Computed properties of TiFe3 (Pm-3m)

This crystal was derived from VCo3 (Pm-3m) by replacing Co by Fe, then replacing V by Ti.

PBEsol: plane-wave DFT (VASP), gave the structure
MACE-MPA-0: machine-learned potential, relaxed for itself

Computing times, on virtual CPUs of a shared Intel Xeon server
Method | k-points | One run
PBEsol (VASP) | 10×10×10 | not given
r2SCAN+SOC (VASP) | 10×10×10 | not given
MS-B86bl (VASP) | 10×10×10 | not given
RPA@PBEsol (VASP) | n/a | not given
MACE-MPA-0 | n/a | under 1 s on 1 CPU
PBEsol+DMFT (w2dynamics) | 18×18×18 | 10 min on 8 CPUs
One run is the wall time to compute the 4-atom cell from scratch, at fixed geometry with those k-points, plus any analysis of its bands, orbitals and charges, which differs between methods. The RPA's time for a cell covers about twenty starts of its program, on the primitive cell and several k-meshes, which count as one run. DMFT's k-points and times are for primitive cells, which can have fewer atoms, and one run covers its bands and all the iterations of its loop.

A machine-learned potential finds that this structure, once disturbed, distorts and gains at least 88 meV per atom. The Fermi velocity is from interpolated bands, which at times puts it 10 to 20% too low. The density of states is a broadened average over interpolated bands, and can be 20% or more from the value at the Fermi level itself. Bulk TiFe3 was computed with parallel spins. At its relaxed geometry under PBEsol, the lower of two antiparallel starts ends about 40 meV per magnetic atom higher, and no other order was tried.

Property | PBEsol | MACE-MPA-0
Formation energy (eV/atom) | −0.104 | −0.110
Spin moment per atom (μB) | 0.95 | n/a
Volume per atom (Å³) | 11.46 | 12.48
Density of states at E_F (states/eV per atom) | 1.38 | n/a
Mean Fermi velocity (10⁵ m/s) | 2.4 | n/a

It has no band gap in PBEsol, and the states at the Fermi level are mainly Fe d. LDA in the program GPAW has no result, as it didn't converge within the allowed steps. Dynamical mean-field theory (PBEsol+DMFT in w2dynamics; U = 6.6 eV and J = 0.82 eV on Fe d; U = 3.7 eV and J = 0.57 eV on Ti d) describes the paramagnet at 600 K. Such results depend on U and J. The paramagnet is a metal whose quasiparticles are damped, so its mass enhancement is rough. It has a mass enhancement of 2.2 and unscreened d moments of up to 0.9 μB.

At 0 K, PBEsol finds it unstable against strain. The RPA's numerical error is about 5 meV per atom in a crystal with a clear gap and 15 in one without (40 in a magnetic metal), or at times three times that, so it doesn't resolve smaller differences. Its formation energies count from magnetic elements whose own energies can be 0.1 to 0.2 eV per atom off. In RPA@PBEsol (VASP), at the PBEsol geometry and so with some strain energy, this crystal's formation energy from the elements is 0.037 eV/atom.

{"space_group": "Pm-3m (No. 221)", "abc_angstrom": [3.579, 3.579, 3.579], "angles": [90, 90, 90], "sites": [["Ti", "1a", 0, 0, 0], ["Fe", "3c", 0, 0.5, 0.5]]}